Crystal record: HfPtS2Se2 (Imm2)

HfPtS2Se2 was built from SnPtS2Se2 (Imm2; itself made from SnS2 by substitution) by replacing Sn by Hf.

The geometry is from PBE (our DFT code, 420 eV cutoff) under symmetry constraints. Single-point runs followed with the hybrid HSE06 (our DFT code). Values from the machine-learned potential MACE-MPA-0 follow a separate relaxation.

Computing times, on virtual CPUs of a shared Intel Xeon (Granite Rapids) server
Method | k-points | One run
PBE (our DFT code) | 5×5×5 | 2.7 min on 2 CPUs
HSE06 (our DFT code) | 3×3×3 | 6.2 min on 2 CPUs
MACE-MPA-0 | n/a | under 1 s on 1 CPU
One run is the wall time to compute the 12-atom cell from scratch, at fixed geometry with those k-points, plus any analysis of its bands, orbitals and charges, which differs between methods.

The HSE06 k-mesh misses a band edge, which was reached by a step of 0.29 eV along the PBE bands. Spin-orbit coupling is left out of the properties listed below, though the crystal holds Pt. The formation energy's elemental references include the S8 molecule.

The crystal is orthorhombic (Imm2). Its primitive cell in extended XYZ format, in Å:
12
Lattice="-3.767 3.699 4.9738 3.767 -3.699 4.9738 3.767 3.699 -4.9738" pbc="T T T"
S 3.767 2.069 1.423
S 0 1.63 6.397
S 1.764 3.699 3.635
S -1.764 3.699 3.635
Se 1.878 3.699 -1.369
Se 1.889 0 3.605
Se 0 5.338 1.123
Se 0 2.06 1.123
Hf 0 1.861 3.944
Hf 3.767 1.838 -1.03
Pt 1.853 0 6.164
Pt 1.914 3.699 1.19

Band gap (eV): PBE gives 0.39, HSE06 gives 1.03
Formation energy (eV/atom): PBE gives −0.828, MACE-MPA-0 gives −0.804
Volume per atom (Å³): PBE gives 23.10, MACE-MPA-0 gives 22.94
Bulk modulus (GPa): PBE gives 37, MACE-MPA-0 gives 39

In PBE the gap is indirect; the valence edge is mainly Se p and S p; the conduction edge is mainly Pt d and Se p. Local-orbital PBEsol in the program CP2K disagrees on the volume per atom, giving 21.32 Å³.

At 0 K, PBE finds no imaginary vibration at the zone centre.